Crystal record: CsRbInBiI6 (F-43m)

CsRbInBiI6 was derived from Cs2InSbI6 (Fm-3m) by replacing Sb by Bi, then replacing 50% of the Cs by Rb in an ordered pattern.

Method
VASP relaxed the cell in HSE06, with PBE PAW potentials (Rb_sv, In_d, I_GW, Cs_sv, Bi_d), a 450 eV cutoff, Gaussian smearing of 0.02 eV, 25% exact exchange screened at 0.2 1/Å, and energies, forces and stresses corrected to twice the k-points along each axis by r2SCAN's change. That geometry also served for G0W0@r2SCAN (VASP).

Computing times, on virtual CPUs of a shared AMD EPYC server
Method | k-points | One run
HSE06 (VASP) | 3×3×3 | 16 min on 16 CPUs
r2SCAN (VASP) | 4×4×4 | 4.5 min on 4 CPUs
r2SCAN-L (VASP) | 4×4×4 | 1.8 min on 6 CPUs
mBJ (VASP) | 4×4×4 | 34 min on 1 CPU
B3PW91 (VASP) | 2×2×2 | 2.7 min on 4 CPUs
G0W0@r2SCAN (VASP) | 2×2×2 | 14 min on 16 CPUs
evGW@r2SCAN (VASP) | 2×2×2 | 17 min on 16 CPUs
One run is the wall time to compute the 10-atom cell from scratch, at fixed geometry with those k-points, plus any analysis of its bands, orbitals and charges, which differs between methods. Semilocal runs correct the energies, forces and stresses of HSE06 (VASP) for a coarse k-mesh, and a single run's time leaves them out.

A machine-learned potential finds that this structure, once disturbed, distorts and gains at least 28 meV per atom. The G0W0@r2SCAN gap is rough, as its basis and k-mesh aren't fully converged. Spin-orbit coupling is left out of the properties listed below, though the crystal holds Bi and I. The formation energy's elemental references include the I2 molecule.

Structure
The crystal is cubic (F-43m). Its primitive cell in extended XYZ format, in Å:
10
Lattice="-4.4589 -2.5744 7.2814 4.4589 -2.5744 7.2814 0 5.1487 7.2814" pbc="T T T"
In 0 0 10.922
Bi 0 0 0
I -2.288 -1.321 9.054
I 0 2.642 9.054
I 2.288 1.321 12.79
I 2.288 -1.321 9.054
I -2.288 1.321 12.79
I 0 -2.642 12.79
Rb 0 0 16.383
Cs 0 0 5.461

Properties
Method | Band gap (eV) | Formation energy (eV/atom) | Volume per atom (Å³)
HSE06 | 0.85 | −1.051 | 50.15
G0W0@r2SCAN | 1.15 | n/a | n/a

In HSE06 the gap is direct; the valence edge is mainly I p and In s; the conduction edge is mainly Bi p and In p. evGW@r2SCAN tends to overestimate gaps. The self-consistent evGW@r2SCAN in the program VASP gives a band gap of 1.22 eV. LDA in the program VASP disagrees on the band gap, giving 0.00 eV. PBEsol in the program GPAW disagrees on the band gap, giving 0.06 eV.

Stability
At 0 K, PBEsol in the program GPAW finds it unstable, with imaginary vibration at the zone centre (down to 27i cm⁻¹).